Relaxed structures: LaFeNi4

In LaFeNi4, every La atom was replaced by Ce, Pr or Nd. Each began in the structure of LaFeNi4, and the atoms and the lattice relaxed within its symmetry.

PrFeNi4 (P-6m2), spin-polarized, relaxed in PBEsol (VASP):
{"group": "P-6m2", "cell": {"a": 4.821, "c": 3.942}, "sites": [["Fe", "1a", 0, 0, 0], ["Ni", "1c", "1/3", "2/3", 0], ["Ni", "3k", 0.1665, 0.333, 0.5], ["Pr", "1e", "2/3", "1/3", 0]]}

NdFeNi4 (P-6m2), spin-polarized, relaxed in PBEsol (VASP):
{"group": "P-6m2", "cell": {"a": 4.89, "c": 3.899}, "sites": [["Fe", "1a", 0, 0, 0], ["Nd", "1e", "2/3", "1/3", 0], ["Ni", "1c", "1/3", "2/3", 0], ["Ni", "3k", 0.1668, 0.3336, 0.5]]}
